Crystal record: Sn6SiGe3 (Pm)

Sn6SiGe3 was derived from Sn3Ge2 (R3m; itself made from Sn by substitution) by replacing 25% of the Ge by Si in an ordered pattern.

The geometry is from r2SCAN (VASP, 500 eV cutoff) under symmetry constraints. Values from the machine-learned potential PET-OMat-S follow a separate relaxation.

Computing times, on virtual CPUs of a shared server
Method | k-points | One run
r2SCAN (VASP) | 5×3×1 | not given
r2SCAN (GPAW) | 5×3×1 | 19 min on 8 CPUs
PET-OMat-S | n/a | under 1 s on 1 CPU
One run is the wall time to compute the 20-atom cell from scratch, at fixed geometry with those k-points, plus any analysis of its bands, orbitals and charges, which differs between methods.

The crystal is monoclinic (Pm). Its primitive cell in POSCAR format:
Sn6SiGe3
1.0
-2.2013 3.8127 0
-6.5608 -3.7879 0.0136
2.1595 1.2468 17.868
Si Ge Sn
2 6 12
Direct
0 0.9506 0.8532
0.5 0.601 0.3016
0.5 0.4514 0.8526
0.5 0.6449 0.4361
0 0.1455 0.4392
0 0.0999 0.3016
0 0.702 0.1071
0.5 0.2039 0.1077
0.5 0.8037 0.9002
0 0.2967 0.8997
0 0.903 0.7081
0.5 0.4022 0.7049
0.5 0.0462 0.6442
0 0.5497 0.643
0 0.4958 0.4849
0.5 0.9936 0.4861
0 0.7479 0.2557
0.5 0.2555 0.256
0 0.3525 0.0587
0.5 0.854 0.0596

Method | Formation energy (eV/atom) | Volume per atom (Å³) | Bulk modulus (GPa)
r2SCAN | 0.072 | 29.80 | n/a
PET-OMat-S | 0.064 | 30.92 | 42

It has no band gap in r2SCAN. The tight-binding model GFN1-xTB has no result, as it failed a test of convergence.

At 0 K, PET-OMat-S finds no imaginary vibration in a supercell of 40 atoms. In r2SCAN it is unstable against its elements.